InGaSb2P4 (Amm2)

This crystal was built from InGaAl2P4 (Amm2; itself made from AlP by substitution) by replacing Al by Sb.

How was it computed?
The geometry is from r2SCAN (our DFT code, 500 eV cutoff) under symmetry constraints. Values from the hybrid HSE06 (our DFT code), PBEsol (our DFT code) and the machine-learned potential PET-OMat-S follow a separate relaxation.

Computing times, on virtual CPUs of a shared AMD EPYC server
Method | k-points | One run
r2SCAN (our DFT code) | 9×6×6 | 92 s on 1 CPU
PBEsol (our DFT code) | 9×6×6 | 48 s on 1 CPU
LAK (VASP) | 9×6×6 | not given
HSE06 (our DFT code) | 9×6×6 | 55 s on 8 CPUs
HSEsol (our DFT code) | 9×6×6 | 68 s on 6 CPUs
PET-OMat-S | n/a | under 1 s on 1 CPU
One run is the wall time to compute the 8-atom cell from scratch, at fixed geometry with those k-points, plus any analysis of its bands, orbitals and charges, which differs between methods.

The cell's proportions changed by 93% as it relaxed. The formation energy's elemental references include orthorhombic P. HSE06 tends to make a metal's bands too wide and its moments too large, so a GGA is often nearer to measurement. The density of states is a broadened average over interpolated bands, and can be 20% or more from the value at the Fermi level itself.

What does the calculation predict?
Property | r2SCAN | HSE06 | PBEsol | PET-OMat-S
Formation energy (eV/atom) | 0.030 | 0.054 | 0.019 | 0.047
Volume per atom (Å³) | 21.73 | 21.48 | 20.38 | 22.21
Density of states within 0.4 eV of E_F (states/eV per atom) | 0.25 | 0.21 | 0.32 | n/a

It has no band gap in r2SCAN. It has none in HSE06 or HSEsol either.

What is known of its stability?
At 0 K, r2SCAN finds no imaginary vibration at the zone centre, though PBEsol finds almost no stiffness against one strain. In r2SCAN it is unstable against its elements.

Where are the atoms?
data_InGaSb2P4
_symmetry_space_group_name_H-M 'Amm2'
_symmetry_Int_Tables_number 38
_cell_length_a 5.33
_cell_length_b 7.86
_cell_length_c 8.297
_cell_angle_alpha 90
_cell_angle_beta 90
_cell_angle_gamma 90
loop_
_atom_site_label
_atom_site_fract_x
_atom_site_fract_y
_atom_site_fract_z
Sb1 0 0.251 0.2954
P1 0.5 0.242 0.3355
P2 0 0 0.5922
P3 0 0 0.0945
Ga1 0.5 0 0.5116
In1 0.5 0 0.0397